Relaxed structures: CaWO4

In CaWO4, one Ca atom in 4 was replaced by Zr or Hf. All runs used one cell of 24 atoms, in which the atoms and the lattice relaxed.

CaWO4 (C2/c), relaxed in r2SCAN+D3(BJ):
{"group": "C2/c", "cell": {"a": 7.381, "b": 11.274, "c": 5.22, "beta": 134.96}, "sites": [["Ca", "4e", 0, 0.375, 0.25], ["O", "8f", 0.1551, 0.2114, 0.6638], ["O", "8f", 0.2414, 0.0385, 0.147], ["W", "4e", 0, 0.1248, 0.75]]}

Zr substituting for Ca in CaWO4 (C2/c), 1 in 4, spin-polarized, relaxed in r2SCAN+D3(BJ):
24
Lattice="-0.1408 -5.4805 -3.7651 -0.1408 5.4805 -3.7651 6.9431 0 0.0903" pbc="T T T"
O 4.041 -0.332 -6.777
W 2.357 1.18 -6.555
O 0.674 -0.332 -6.333
O 2.036 -2.276 -5.123
O 5.493 3.142 -4.875
O 2.64 0.56 -4.788
Ca 4.152 -1.423 -4.682
W 0.669 -1.16 -4.672
Ca 0.703 4.058 -4.663
O 6.305 -2.338 -4.379
O 5.887 0.275 -4.427
O 2.82 3.205 -4.222
O 0.525 2.171 -3.151
O 3.837 -3.163 -3.069
O 1.019 -0.353 -3.026
Zr 2.498 1.454 -2.79
Ca 5.97 -4.09 -2.745
W 5.97 1.089 -2.745
O 3.977 -0.353 -2.554
O 1.159 -3.163 -2.51
O 4.471 2.171 -2.429
O 6.052 0.275 -1.062
W 4.327 -1.16 -0.908
O 2.356 0.56 -0.792

Hf substituting for Ca in CaWO4 (C2/c), 1 in 4, spin-polarized, relaxed in r2SCAN+D3(BJ) (doubtful):
24
Lattice="-0.0704 -5.4525 -3.6682 -0.0704 5.4525 -3.6682 7.1401 0 -0.0496" pbc="T T T"
O 4.387 -0.302 -6.748
Ca 6.124 1.349 -6.463
W 2.554 1.284 -6.438
O 0.722 -0.302 -6.127
O 2.197 -2.242 -5.05
O 2.917 0.63 -4.72
O 5.775 3.006 -4.661
O 6.544 -2.446 -4.596
Ca 4.34 -1.372 -4.616
W 0.76 -1.251 -4.578
Ca 0.839 4.08 -4.592
O 6.122 0.207 -4.268
O 2.982 3.211 -4.158
O 0.702 2.137 -3.162
O 4.061 -3.096 -3.029
O 1.274 -0.419 -3.049
Hf 2.625 1.402 -2.77
W 6.195 1.368 -2.795
O 1.188 -3.096 -2.511
O 3.975 -0.419 -2.491
O 4.547 2.137 -2.377
O 6.267 0.207 -1.321
W 4.49 -1.251 -0.961
O 2.332 0.63 -0.819
